Relaxed structures: Sc5GeSe5

In Sc5GeSe5, a fraction x of the Se atoms was replaced by S. Every composition used one cell of 11 atoms with 5 of these sites, and the atoms and the lattice relaxed.

Sc5GeSe5 (C2/m), relaxed in PBEsol:
{"group": "C2/m", "cell": {"a": 12.026, "b": 5.392, "c": 7.589, "beta": 108.37}, "sites": [["Ge", "2b", 0, 0.5, 0], ["Sc", "2a", 0, 0, 0], ["Sc", "4i", 0.1619, 0.5, 0.8298], ["Sc", "4i", 0.1631, 0.5, 0.332], ["Se", "2d", 0, 0.5, 0.5], ["Se", "4i", 0.1668, 0, 0.3358], ["Se", "4i", 0.1675, 0, 0.8326]]}

Sc5GeSe5 (C2/m), relaxed in r2SCAN+SOC:
{"group": "C2/m", "cell": {"a": 12.211, "b": 5.454, "c": 7.695, "beta": 108.42}, "sites": [["Ge", "2b", 0, 0.5, 0], ["Sc", "2a", 0, 0, 0], ["Sc", "4i", 0.1594, 0.5, 0.8294], ["Sc", "4i", 0.1616, 0.5, 0.3303], ["Se", "2d", 0, 0.5, 0.5], ["Se", "4i", 0.1697, 0, 0.8365], ["Se", "4i", 0.1699, 0, 0.334]]}

Sc5GeSe5 (C2/m), relaxed in HSE06:
{"group": "C2/m", "cell": {"a": 12.181, "b": 5.445, "c": 7.679, "beta": 108.43}, "sites": [["Ge", "2b", 0, 0.5, 0], ["Sc", "2a", 0, 0, 0], ["Sc", "4i", 0.1599, 0.5, 0.8298], ["Sc", "4i", 0.1616, 0.5, 0.3303], ["Se", "2d", 0, 0.5, 0.5], ["Se", "4i", 0.1696, 0, 0.836], ["Se", "4i", 0.1699, 0, 0.3345]]}

Sc5GeSe5 (C2/m), relaxed in HSE12s:
{"group": "C2/m", "cell": {"a": 12.189, "b": 5.445, "c": 7.682, "beta": 108.43}, "sites": [["Ge", "2b", 0, 0.5, 0], ["Sc", "2a", 0, 0, 0], ["Sc", "4i", 0.1597, 0.5, 0.8296], ["Sc", "4i", 0.1615, 0.5, 0.3304], ["Se", "2d", 0, 0.5, 0.5], ["Se", "4i", 0.17, 0, 0.8366], ["Se", "4i", 0.1705, 0, 0.3344]]}

Sc5GeSe3S2 (Cm), relaxed in PBEsol:
{"group": "Cm", "cell": {"a": 11.87, "b": 5.302, "c": 7.498, "beta": 108.42}, "sites": [["Ge", "2a", 0.4982, 0, 0.9974], ["S", "2a", 0.1697, 0, 0.3307], ["S", "2a", 0.1705, 0, 0.8403], ["Sc", "2a", 0.008, 0, 0.004], ["Sc", "2a", 0.1623, 0.5, 0.3319], ["Sc", "2a", 0.1625, 0.5, 0.8297], ["Sc", "2a", 0.327, 0, 0.664], ["Sc", "2a", 0.3336, 0, 0.1679], ["Se", "2a", 0.3349, 0.5, 0.6637], ["Se", "2a", 0.3353, 0.5, 0.17], ["Se", "2a", 0.4981, 0, 0.5005]]}

Sc5GeSe3S2 (Cm), relaxed in HSE12s:
{"group": "Cm", "cell": {"a": 12.029, "b": 5.355, "c": 7.59, "beta": 108.5}, "sites": [["Ge", "2a", 0.4982, 0, 0.9976], ["S", "2a", 0.1729, 0, 0.8438], ["S", "2a", 0.1732, 0, 0.3297], ["Sc", "2a", 0.0084, 0, 0.0042], ["Sc", "2a", 0.1601, 0.5, 0.8297], ["Sc", "2a", 0.1609, 0.5, 0.3301], ["Sc", "2a", 0.3289, 0, 0.6657], ["Sc", "2a", 0.3357, 0, 0.168], ["Se", "2a", 0.3308, 0.5, 0.665], ["Se", "2a", 0.3324, 0.5, 0.1657], ["Se", "2a", 0.4983, 0, 0.5004]]}

Sc5GeSe2S3 (C2/m), relaxed in PBEsol:
{"group": "C2/m", "cell": {"a": 11.66, "b": 5.303, "c": 7.411, "beta": 107.1}, "sites": [["Ge", "2b", 0, 0.5, 0], ["S", "2d", 0, 0.5, 0.5], ["S", "4i", 0.174, 0, 0.8457], ["Sc", "2a", 0, 0, 0], ["Sc", "4i", 0.1623, 0.5, 0.8226], ["Sc", "4i", 0.1632, 0.5, 0.3319], ["Se", "4i", 0.1601, 0, 0.3431]]}

Sc5GeSe2S3 (C2/m), relaxed in r2SCAN+SOC:
{"group": "C2/m", "cell": {"a": 11.845, "b": 5.366, "c": 7.511, "beta": 107.24}, "sites": [["Ge", "2b", 0, 0.5, 0], ["S", "2d", 0, 0.5, 0.5], ["S", "4i", 0.1753, 0, 0.8476], ["Sc", "2a", 0, 0, 0], ["Sc", "4i", 0.1603, 0.5, 0.8236], ["Sc", "4i", 0.1616, 0.5, 0.3304], ["Se", "4i", 0.1639, 0, 0.3406]]}

Sc5GeSe2S3 (C2/m), relaxed in HSE06:
{"group": "C2/m", "cell": {"a": 11.813, "b": 5.357, "c": 7.495, "beta": 107.21}, "sites": [["Ge", "2b", 0, 0.5, 0], ["S", "2d", 0, 0.5, 0.5], ["S", "4i", 0.1756, 0, 0.8479], ["Sc", "2a", 0, 0, 0], ["Sc", "4i", 0.1607, 0.5, 0.8237], ["Sc", "4i", 0.1616, 0.5, 0.3304], ["Se", "4i", 0.1636, 0, 0.3414]]}

Sc5GeSe2S3 (C2/m), relaxed in HSE12s:
{"group": "C2/m", "cell": {"a": 11.819, "b": 5.357, "c": 7.496, "beta": 107.21}, "sites": [["Ge", "2b", 0, 0.5, 0], ["S", "2d", 0, 0.5, 0.5], ["S", "4i", 0.1759, 0, 0.8483], ["Sc", "2a", 0, 0, 0], ["Sc", "4i", 0.1605, 0.5, 0.8237], ["Sc", "4i", 0.1614, 0.5, 0.3304], ["Se", "4i", 0.1642, 0, 0.3413]]}

Sc5GeSeS4 (C2/m), relaxed in PBEsol:
{"group": "C2/m", "cell": {"a": 11.728, "b": 5.2, "c": 7.414, "beta": 108.48}, "sites": [["Ge", "2b", 0, 0.5, 0], ["S", "4i", 0.1685, 0, 0.8383], ["S", "4i", 0.1688, 0, 0.3314], ["Sc", "2a", 0, 0, 0], ["Sc", "4i", 0.1665, 0.5, 0.8317], ["Sc", "4i", 0.1713, 0.5, 0.3358], ["Se", "2d", 0, 0.5, 0.5]]}

Sc5GeSeS4 (C2/m), relaxed in HSE12s:
{"group": "C2/m", "cell": {"a": 11.885, "b": 5.25, "c": 7.506, "beta": 108.56}, "sites": [["Ge", "2b", 0, 0.5, 0], ["S", "4i", 0.1712, 0, 0.8419], ["S", "4i", 0.1728, 0, 0.3307], ["Sc", "2a", 0, 0, 0], ["Sc", "4i", 0.1643, 0.5, 0.8318], ["Sc", "4i", 0.1696, 0.5, 0.334], ["Se", "2d", 0, 0.5, 0.5]]}

Sc5GeS5 (C2/m), relaxed in PBEsol:
{"group": "C2/m", "cell": {"a": 11.592, "b": 5.199, "c": 7.338, "beta": 108.32}, "sites": [["Ge", "2b", 0, 0.5, 0], ["S", "2d", 0, 0.5, 0.5], ["S", "4i", 0.167, 0, 0.3341], ["S", "4i", 0.1703, 0, 0.8382], ["Sc", "2a", 0, 0, 0], ["Sc", "4i", 0.1636, 0.5, 0.8236], ["Sc", "4i", 0.1671, 0.5, 0.3397]]}

Sc5GeS5 (C2/m), relaxed in r2SCAN+SOC:
{"group": "C2/m", "cell": {"a": 11.771, "b": 5.259, "c": 7.435, "beta": 108.39}, "sites": [["Ge", "2b", 0, 0.5, 0], ["S", "2d", 0, 0.5, 0.5], ["S", "4i", 0.1701, 0, 0.333], ["S", "4i", 0.1719, 0, 0.8407], ["Sc", "2a", 0, 0, 0], ["Sc", "4i", 0.1615, 0.5, 0.8239], ["Sc", "4i", 0.1656, 0.5, 0.338]]}

Sc5GeS5 (C2/m), relaxed in HSE06:
{"group": "C2/m", "cell": {"a": 11.744, "b": 5.25, "c": 7.421, "beta": 108.42}, "sites": [["Ge", "2b", 0, 0.5, 0], ["S", "2d", 0, 0.5, 0.5], ["S", "4i", 0.1703, 0, 0.3334], ["S", "4i", 0.1721, 0, 0.8408], ["Sc", "2a", 0, 0, 0], ["Sc", "4i", 0.1618, 0.5, 0.8243], ["Sc", "4i", 0.1656, 0.5, 0.338]]}

Sc5GeS5 (C2/m), relaxed in HSE12s:
{"group": "C2/m", "cell": {"a": 11.749, "b": 5.249, "c": 7.422, "beta": 108.42}, "sites": [["Ge", "2b", 0, 0.5, 0], ["S", "2d", 0, 0.5, 0.5], ["S", "4i", 0.1708, 0, 0.3334], ["S", "4i", 0.1724, 0, 0.8413], ["Sc", "2a", 0, 0, 0], ["Sc", "4i", 0.1617, 0.5, 0.8242], ["Sc", "4i", 0.1654, 0.5, 0.338]]}
